Crystal record: LiAgGa2 (P2/m)

This crystal was built from LiCdGa2 (P2/m; itself made from LiSn by substitution) by replacing Cd by Ag.

We optimised the atoms and lattice with plane-wave r2SCAN in VASP, keeping the symmetry. For comparison we relaxed it with the machine-learned potential MACE-MPA-0.

Computing times, on virtual CPUs of a shared server
Method | k-points | One run
r2SCAN (VASP) | 6×5×4 | not given
r2SCAN (GPAW) | 6×5×4 | 2 min on 6 CPUs
SCAN (GPAW) | 6×5×4 | 2.6 min on 8 CPUs
MACE-MPA-0 | n/a | under 1 s on 1 CPU
One run is the wall time to compute the 12-atom cell from scratch, at fixed geometry with those k-points, plus any analysis of its bands, orbitals and charges, which differs between methods.

The density of states is a broadened average over interpolated bands, and can be 20% or more from the value at the Fermi level itself.

Property | r2SCAN | MACE-MPA-0
Formation energy (eV/atom) | −0.160 | −0.188
Volume per atom (Å³) | 16.00 | 16.46
Bulk modulus (GPa) | n/a | 49
Density of states within 0.4 eV of E_F (states/eV per atom) | 0.26 | n/a

It has no band gap in r2SCAN.

At 0 K, MACE-MPA-0 finds no imaginary vibration in a supercell of 48 atoms.

The crystal is monoclinic (P2/m). Its primitive cell in extended XYZ format, in Å:
12
Lattice="4.9445 0 0.1431 0 5.5617 0 -1.7872 0 6.9313" pbc="T T T"
Li 2.355 0 4.726
Li 2.472 0 0.072
Li 0.803 0 2.349
Ga 3.319 4.21 2.448
Ga -0.162 4.21 4.626
Ga 0 4.206 0
Ga 3.319 1.351 2.448
Ga -0.162 1.351 4.626
Ga 0 1.356 0
Ag 2.331 2.781 4.74
Ag 2.472 2.781 0.072
Ag 0.826 2.781 2.334